Computed properties of BAl4N2As3 (I-4m2)

This crystal was derived from GaAl4N2P3 (I-4m2; itself made from AlP by substitution) by replacing P by As, then replacing Ga by B.

Our DFT code relaxed the cell in r2SCAN, with our DFT code's soft PAW datasets, plane waves to 500 eV, Gaussian smearing of 0.1 eV. A copy was also relaxed with the hybrid HSE06 (our DFT code), PBEsol (our DFT code) and the machine-learned potential PET-OMAD-S.

Computing times, on virtual CPUs of a shared AMD EPYC server
Method | k-points | One run
r2SCAN (our DFT code) | 9×9×9 | 98 s on 1 CPU
PBEsol (our DFT code) | 9×9×9 | 59 s on 1 CPU
TASK (VASP) | 9×9×9 | not given
M06-SX (VASP) | 5×5×5 | not given
HSE06 (our DFT code) | 9×9×9 | 1.7 min on 12 CPUs
PET-OMAD-S | n/a | under 1 s on 1 CPU
One run is the wall time to compute the 10-atom cell from scratch, at fixed geometry with those k-points, plus any analysis of its bands, orbitals and charges, which differs between methods.

HSE06 tends to make a metal's bands too wide and its moments too large, so a GGA is often nearer to measurement. The density of states is a broadened average over interpolated bands, and can be 20% or more from the value at the Fermi level itself.

The crystal is tetragonal, I-4m2 (No. 119), with a = 3.509 Å, c = 24.833 Å. Its sites are N 4f (1/2, 0, 0.1487); Al 4e (0, 0, 0.1120), 4e (0, 0, 0.3129); As 4f (0, 1/2, 0.0466), 2c (0, 1/2, 1/4); B 2b (0, 0, 1/2).

Formation energy (eV/atom): r2SCAN gives −0.568, HSE06 gives −0.513, PBEsol gives −0.457, PET-OMAD-S gives −0.468
Volume per atom (Å³): r2SCAN gives 15.29, HSE06 gives 15.24, PBEsol gives 15.18, PET-OMAD-S gives 15.30
Bulk modulus (GPa): PET-OMAD-S gives 114
Density of states at E_F (states/eV per atom): r2SCAN gives 0.11, HSE06 gives 0.08, PBEsol gives 0.23
Highest phonon at Γ (cm⁻¹): r2SCAN gives 637, HSE06 gives 650, PBEsol gives 618, PET-OMAD-S gives 632

It has no band gap in r2SCAN, and the states at the Fermi level are mainly As p and Al p. It has none in HSE06 either.

At 0 K, r2SCAN finds no imaginary vibration at the zone centre.